Hexagonal NdFe2In9 from first principles

The starting structure is that of KCo2In9 (P6/mmm), with K replaced by Nd, and Co replaced by Fe.

Method
VASP relaxed the atoms and the lattice in PBE, with PBE PAW potentials (Fe_pv, In_d, Nd_3), a 520 eV cutoff, Gaussian smearing of 0.1 eV and 7×3×2 k-points along the computed cell's own vectors. The spins are collinear and spin–orbit coupling is left out, so no moment has an orbital part. An atom's moment is the part within a sphere round it, so the atoms' moments needn't add up to the cell's. In a test, such moments on V to Ni lay typically 0.2 to 0.4 μB from measured ordered moments. In a test, a search of spin orders like the one below ended with antiparallel spins for three in four known antiferromagnets, and with parallel ones for seven in eight ferromagnets.

Computing times, on virtual CPUs of a shared server
Method | k-points | Work | Runs | Total CPU time
PBE (VASP) | 7×3×2 | 1 cell of 24 atoms, relaxed | 10 | 20 h
A total includes any relaxation, mostly from another method's geometry, and further runs for band edges, spin states, other properties or references, whose cells and meshes can differ.

The 4f electrons of Nd are frozen in the core, as in Nd³⁺, so no computed moment includes theirs. By Hund's rules the free ion has 3.27 μB, from spin and orbit together, and a crystal's field can lower that. The PBE formation energy is against the pure elements, each relaxed by the same method, and has no fitted corrections. In a test on known compounds, such values lay typically 0.05 eV per atom from measured enthalpies, and over 0.18 in one case of ten.

Structure
The crystal is hexagonal (P6/mmm). Its 24-atom cell in fractional coordinates:
a, b, c = 3.877, 9.119, 15.795 Å; α, β, γ = 90°, 90°, 90°
Fe 0 0.5 0.1667
Fe 0 0 0.3333
Fe 0 0 0.6667
Fe 0 0.5 0.8333
In 0.5 0.5 0.3019
In 0 0.25 0.25
In 0 0.5 0
In 0.5 0.2971 0.099
In 0.5 0 0.1981
In 0.5 0.7971 0.401
In 0.5 0.2029 0.401
In 0 0.75 0.25
In 0.5 0.7029 0.099
In 0.5 0 0.8019
In 0 0.75 0.75
In 0 0 0.5
In 0.5 0.7971 0.599
In 0.5 0.5 0.6981
In 0.5 0.2971 0.901
In 0.5 0.7029 0.901
In 0 0.25 0.75
In 0.5 0.2029 0.599
Nd 0 0 0
Nd 0 0.5 0.5

Spin moments in μB, without the 4f electrons of Nd, in the same order of atoms:
PBE: 1.67 1.67 −1.67 −1.67 −0.03 −0.05 0.00 −0.03 −0.03 −0.03 −0.03 −0.05 −0.03 0.03 0.05 0.00 0.03 0.03 0.03 0.03 0.05 0.03 0.00 0.00

Results
Net spin moment of the 24-atom cell, without the 4f electrons of Nd: PBE gives 0.00 μB
Formation energy: PBE gives 0.027 eV/atom
Volume: PBE gives 23.27 Å³ per atom

In PBE the state given has antiparallel spins that cancel, and no gap or one of under 0.1 eV. Its spins started with sizes of 3 μB on Fe. The cell was doubled to hold this order. The crystal was first relaxed from a start with parallel spins, and two other patterns of signs were then tried at that geometry. The lower lay 11 meV per atom of Fe below the first state, so it was relaxed in its turn and is the one given. The first had parallel spins, with a net moment of 5.16 μB for this cell. An order that wasn't tried may lie lower. The relaxation kept the symmetry of the atoms and their starting spins. Any distortions of under 0.02 Å were then averaged out.

As the formation energy is positive, the crystal is unstable against its elements in this method.